Relaxed structures: In4N2PAs

Hydrostatic pressure was applied to In4N2PAs. The atoms and the lattice relaxed at each pressure.

In4N2PAs (Pmm2), relaxed in r2SCAN (VASP):
{"group": "Pmm2", "cell": {"a": 3.894, "b": 7.803, "c": 5.472}, "sites": [["As", "1a", 0, 0, 0.2489], ["In", "1c", 0.5, 0, 0.5551], ["In", "1d", 0.5, 0.5, 0.5365], ["In", "2g", 0, 0.2561, 0.9547], ["N", "2h", 0.5, 0.2539, 0.7498], ["P", "1b", 0, 0.5, 0.2504]]}

In4N2PAs (Pmm2), relaxed in PBEsol (VASP):
{"group": "Pmm2", "cell": {"a": 3.878, "b": 7.773, "c": 5.458}, "sites": [["As", "1a", 0, 0, 0.2487], ["In", "1c", 0.5, 0, 0.5562], ["In", "1d", 0.5, 0.5, 0.5368], ["In", "2g", 0, 0.2564, 0.9542], ["N", "2h", 0.5, 0.2541, 0.7497], ["P", "1b", 0, 0.5, 0.2505]]}

In4N2PAs (Pmm2), relaxed in rMS-RPBEl (VASP):
{"group": "Pmm2", "cell": {"a": 3.92, "b": 7.861, "c": 5.52}, "sites": [["As", "1a", 0, 0, 0.2484], ["In", "1c", 0.5, 0, 0.5544], ["In", "1d", 0.5, 0.5, 0.5369], ["In", "2g", 0, 0.2562, 0.9551], ["N", "2h", 0.5, 0.2539, 0.7497], ["P", "1b", 0, 0.5, 0.2506]]}

In4N2PAs (Pmm2), at 1.5 GPa, relaxed in r2SCAN (VASP):
{"group": "Pmm2", "cell": {"a": 3.875, "b": 7.764, "c": 5.438}, "sites": [["As", "1a", 0, 0, 0.2489], ["In", "1c", 0.5, 0, 0.5555], ["In", "1d", 0.5, 0.5, 0.5367], ["In", "2g", 0, 0.2561, 0.9544], ["N", "2h", 0.5, 0.2539, 0.7498], ["P", "1b", 0, 0.5, 0.2504]]}

In4N2PAs (Pmm2), at 1.5 GPa, relaxed in PBEsol (VASP):
{"group": "Pmm2", "cell": {"a": 3.858, "b": 7.734, "c": 5.423}, "sites": [["As", "1a", 0, 0, 0.2487], ["In", "1c", 0.5, 0, 0.5567], ["In", "1d", 0.5, 0.5, 0.537], ["In", "2g", 0, 0.2564, 0.9538], ["N", "2h", 0.5, 0.2541, 0.7497], ["P", "1b", 0, 0.5, 0.2505]]}

In4N2PAs (Pmm2), at 1.5 GPa, relaxed in rMS-RPBEl (VASP):
{"group": "Pmm2", "cell": {"a": 3.9, "b": 7.818, "c": 5.482}, "sites": [["As", "1a", 0, 0, 0.2482], ["In", "1c", 0.5, 0, 0.5544], ["In", "1d", 0.5, 0.5, 0.5376], ["In", "2g", 0, 0.2563, 0.9547], ["N", "2h", 0.5, 0.2539, 0.7497], ["P", "1b", 0, 0.5, 0.2509]]}

In4N2PAs (Pmm2), at 3 GPa, relaxed in r2SCAN (VASP):
{"group": "Pmm2", "cell": {"a": 3.857, "b": 7.73, "c": 5.405}, "sites": [["As", "1a", 0, 0, 0.2489], ["In", "1c", 0.5, 0, 0.556], ["In", "1d", 0.5, 0.5, 0.5369], ["In", "2g", 0, 0.2561, 0.9541], ["N", "2h", 0.5, 0.2539, 0.7497], ["P", "1b", 0, 0.5, 0.2504]]}

In4N2PAs (Pmm2), at 3 GPa, relaxed in PBEsol (VASP):
{"group": "Pmm2", "cell": {"a": 3.841, "b": 7.699, "c": 5.39}, "sites": [["As", "1a", 0, 0, 0.2487], ["In", "1c", 0.5, 0, 0.5571], ["In", "1d", 0.5, 0.5, 0.5372], ["In", "2g", 0, 0.2564, 0.9535], ["N", "2h", 0.5, 0.2541, 0.7497], ["P", "1b", 0, 0.5, 0.2505]]}

In4N2PAs (Pmm2), at 3 GPa, relaxed in rMS-RPBEl (VASP):
{"group": "Pmm2", "cell": {"a": 3.883, "b": 7.778, "c": 5.444}, "sites": [["As", "1a", 0, 0, 0.2485], ["In", "1c", 0.5, 0, 0.5555], ["In", "1d", 0.5, 0.5, 0.5372], ["In", "2g", 0, 0.2564, 0.9542], ["N", "2h", 0.5, 0.254, 0.7498], ["P", "1b", 0, 0.5, 0.2508]]}

In4N2PAs (Pmm2), at 4.5 GPa, relaxed in r2SCAN (VASP):
{"group": "Pmm2", "cell": {"a": 3.841, "b": 7.698, "c": 5.374}, "sites": [["As", "1a", 0, 0, 0.2489], ["In", "1c", 0.5, 0, 0.5565], ["In", "1d", 0.5, 0.5, 0.5371], ["In", "2g", 0, 0.2561, 0.9538], ["N", "2h", 0.5, 0.254, 0.7497], ["P", "1b", 0, 0.5, 0.2504]]}

In4N2PAs (Pmm2), at 4.5 GPa, relaxed in PBEsol (VASP):
{"group": "Pmm2", "cell": {"a": 3.824, "b": 7.666, "c": 5.358}, "sites": [["As", "1a", 0, 0, 0.2487], ["In", "1c", 0.5, 0, 0.5575], ["In", "1d", 0.5, 0.5, 0.5374], ["In", "2g", 0, 0.2564, 0.9532], ["N", "2h", 0.5, 0.2541, 0.7497], ["P", "1b", 0, 0.5, 0.2506]]}

In4N2PAs (Pmm2), at 4.5 GPa, relaxed in rMS-RPBEl (VASP):
{"group": "Pmm2", "cell": {"a": 3.868, "b": 7.744, "c": 5.404}, "sites": [["As", "1a", 0, 0, 0.2489], ["In", "1c", 0.5, 0, 0.5564], ["In", "1d", 0.5, 0.5, 0.537], ["In", "2g", 0, 0.2562, 0.9535], ["N", "2h", 0.5, 0.2541, 0.75], ["P", "1b", 0, 0.5, 0.2507]]}
